Relaxed structures: YWN3

In YWN3, one N atom in 21 (site 2 of 3) was replaced by P or S. All runs used one cell of 35 atoms, in which the atoms and the lattice relaxed.

P substituting for N (site 2 of 3) in YWN3 (Pm), 1 in 21, relaxed in r2SCAN:
35
Lattice="5.5965 -3.6575 4.7515 6.3465 -3.6495 -5.6453 7.9626 3.654 -0.6021" pbc="T T T"
N 12.147 0.027 -5.047
N 8.201 -3.618 -4.817
N 14.184 -1.75 -4.737
N 10.213 -1.795 -4.637
W 12.341 -1.789 -4.229
N 6.226 -1.841 -4.089
W 8.449 -1.809 -4.084
N 16.346 -1.755 -2.666
N 12.31 -1.796 -2.453
N 8.275 1.802 -2.085
P 9.143 -1.84 -1.944
N 4.435 -1.913 -1.738
Y 19.699 -3.638 -1.562
Y 15.726 -3.604 -1.309
Y 11.623 -3.632 -0.956
Y 11.668 -0.036 -0.912
Y 7.727 -3.737 -0.475
Y 7.777 0.079 -0.511
Y 3.826 -0.043 -0.405
N 13.728 -3.675 -0.072
N 13.715 -0.034 0.128
N 15.713 -1.891 0.347
N 9.749 -3.721 0.52
N 9.784 0.053 0.529
N 11.746 -1.869 0.565
N 5.815 0.019 0.677
W 13.896 -1.871 0.878
N 7.78 -1.835 0.939
W 10.033 -5.527 1.219
N 3.828 -1.791 1.187
W 9.943 -1.843 1.193
W 9.986 1.882 1.192
W 5.944 -1.831 1.483
N 10.046 -1.837 2.959
N 5.934 -1.811 3.261

P substituting for N (site 2 of 3) in YWN3 (Pm), 1 in 21, relaxed in PBEsol:
35
Lattice="5.5292 -3.6416 4.682 6.3229 -3.632 -5.6234 7.9015 3.6366 -0.6352" pbc="T T T"
N 12.088 0.025 -5.081
N 8.169 -3.597 -4.823
N 14.113 -1.74 -4.759
N 10.172 -1.784 -4.613
W 12.227 -1.784 -4.263
N 6.218 -1.834 -4.061
W 8.368 -1.797 -4.081
N 16.227 -1.745 -2.698
N 12.179 -1.793 -2.478
N 8.232 1.793 -2.09
P 9.115 -1.829 -1.952
N 4.405 -1.905 -1.726
Y 15.6 -3.593 -1.376
Y 11.524 -3.615 -1.009
Y 11.57 -0.039 -0.959
Y 7.668 -3.72 -0.515
Y 7.72 0.081 -0.55
Y 3.788 -0.039 -0.42
N 13.628 -3.654 -0.158
N 13.618 -0.038 0.047
N 15.614 -1.885 0.27
N 9.684 -3.705 0.457
N 11.669 -1.864 0.514
N 9.722 0.052 0.472
N 5.779 0.016 0.623
W 13.769 -1.866 0.797
N 7.728 -1.826 0.886
W 9.835 -1.835 1.13
W 9.867 1.881 1.132
W 9.926 -5.507 1.16
N 3.803 -1.779 1.157
W 5.863 -1.825 1.432
N 9.944 -1.83 2.903
N 5.871 -1.803 3.217
Y 13.223 0.008 3.974

S substituting for N (site 2 of 3) in YWN3 (Pm), 1 in 21, relaxed in r2SCAN:
35
Lattice="6.3355 -3.6643 5.6761 5.5052 -3.6767 -4.7502 7.8908 3.6662 0.6276" pbc="T T T"
N 7.703 -3.635 -3.728
N 11.575 -0.056 -3.221
W 7.658 -1.865 -2.921
N 9.548 -1.837 -2.783
N 13.624 -1.758 -2.59
W 11.649 -1.8 -2.293
N 3.671 -1.888 -1.215
N 7.543 1.729 -0.867
S 6.903 -1.825 -0.75
N 11.425 -5.49 -0.558
N 11.542 -1.772 -0.513
N 15.585 -1.752 -0.286
Y 4.317 -0.03 0.223
Y 8.126 -3.751 0.779
Y 8.184 0.09 0.782
Y 12.006 -3.669 0.884
Y 12.149 0.013 0.97
Y 16.043 -3.647 1.161
N 4.187 -1.762 1.741
N 6.123 0.08 1.7
N 6.097 -3.704 1.772
N 13.966 -3.751 1.992
N 10.026 -3.694 1.979
N 10.115 0.043 1.997
N 8.102 -1.805 2.161
N 11.982 -5.568 2.32
N 12.037 -1.891 2.412
W 6.102 -1.81 2.436
W 10.037 -5.548 2.685
N 15.936 -1.933 2.717
W 10.057 -1.832 2.748
W 10.116 1.892 2.686
W 13.948 -1.896 3.031
N 10.036 -1.838 4.523
Y 6.541 -3.685 5.576

S substituting for N (site 2 of 3) in YWN3 (Pm), 1 in 21, relaxed in PBEsol:
35
Lattice="6.329 -3.6472 5.6242 5.4847 -3.6558 -4.6878 7.872 3.6456 0.6315" pbc="T T T"
N 7.686 -3.624 -3.678
N 11.556 -0.045 -3.181
W 7.615 -1.853 -2.884
N 9.54 -1.821 -2.739
N 13.586 -1.75 -2.533
W 11.581 -1.788 -2.257
N 3.676 -1.871 -1.181
N 7.517 1.713 -0.826
S 6.86 -1.817 -0.718
N 11.39 -5.468 -0.508
N 11.491 -1.76 -0.47
N 15.525 -1.747 -0.236
Y 4.316 -0.027 0.234
Y 8.114 -3.733 0.771
Y 8.164 0.087 0.783
Y 11.993 -3.645 0.88
Y 12.127 0.017 0.974
Y 16.018 -3.634 1.169
N 6.09 -3.69 1.746
N 4.179 -1.758 1.746
N 6.114 0.069 1.688
N 10.016 -3.672 1.95
N 13.946 -3.717 1.987
N 10.092 0.039 1.973
N 8.089 -1.804 2.153
N 11.977 -5.533 2.321
N 12.015 -1.88 2.414
W 6.082 -1.808 2.413
W 10.009 -5.516 2.659
N 15.916 -1.92 2.731
W 10.032 -1.823 2.722
W 10.074 1.882 2.664
W 13.918 -1.897 3.011
N 10.006 -1.832 4.505
Y 6.546 -3.677 5.518
